Relaxed structures: SnSe

In SnSe, every Sn atom was replaced by Ge or Pb. Each began in the structure of SnSe, and the atoms and the lattice relaxed within its symmetry.

GeSe (Cmcm), held on the lattice of SnSe, relaxed in rev-vdW-DF2 (VASP):
{"group": "Cmcm", "cell": {"a": 4.263, "b": 11.754, "c": 4.273}, "sites": [["Ge", "4c", 0, 0.1473, 0.25], ["Se", "4c", 0, 0.36, 0.25]]}
